Relaxed structures: Ca2ZnN2

One point defect at a time was put into Ca2ZnN2: N vacancy; Zn vacancy; Ca interstitial. The perfect cell has 25 atoms. Its lattice was held, and the atoms relaxed.

A neutral N vacancy in Ca2ZnN2 (I4/mmm), 25-atom cell, spin-polarized, relaxed in PBEsol (VASP):
{"group": "I4", "cell": {"a": 7.938, "c": 12.462}, "sites": [["Ca", "2a", 0, 0, 0.1383], ["Ca", "2a", 0, 0, 0.4498], ["Ca", "8c", 0.1021, 0.2985, 0.9611], ["Ca", "8c", 0.1055, 0.3139, 0.6379], ["N", "2a", 0, 0, 0.9494], ["N", "8c", 0.0985, 0.2971, 0.449], ["N", "8c", 0.1056, 0.3021, 0.1534], ["Zn", "2a", 0, 0, 0.7983], ["Zn", "8c", 0.1059, 0.3033, 0.3013]]}

A neutral Zn vacancy in Ca2ZnN2 (I4/mmm), 25-atom cell, spin-polarized, relaxed in PBEsol (VASP):
{"group": "I4/m", "cell": {"a": 7.938, "c": 12.462}, "sites": [["Ca", "4e", 0, 0, 0.343], ["Ca", "16i", 0.0973, 0.2932, 0.1624], ["N", "4e", 0, 0, 0.1625], ["N", "16i", 0.1003, 0.3022, 0.3545], ["Zn", "8h", 0.0983, 0.3031, 0.5]]}

A neutral Ca interstitial in Ca2ZnN2 (I4/mmm), 25-atom cell, relaxed in PBEsol (VASP):
26
Lattice="-7.0996 3.5498 0 -3.5498 -7.0996 0 1.7749 -5.3247 6.2311" pbc="T T T"
Zn -3.409 -3.709 0
Zn -7.277 -3.414 0
Zn -9.973 -2.78 0
Ca -0.901 -1.212 0
Zn -7.231 -0.375 0
Zn -3.651 -0.078 0
N -3.583 -7.165 1.695
N -7.1 -3.596 1.808
N -3.54 -0.067 1.798
N -7.149 0.033 1.811
N -3.601 -3.572 1.877
Ca -8.939 -5.383 1.97
Ca -5.303 -5.347 1.956
Ca -1.752 -5.266 2.136
Ca -5.344 -1.85 2.062
Ca -1.946 -1.938 2.273
Ca -7.27 -3.712 3.958
Ca -7.076 -7.041 4.095
Ca -3.569 -7.174 4.169
Ca -3.615 -3.608 4.261
Ca 0.022 -3.572 4.275
N -5.325 -8.92 4.423
N -1.826 -8.897 4.354
N -1.766 -5.392 4.433
N -5.374 -5.292 4.42
N -5.358 -1.841 4.537
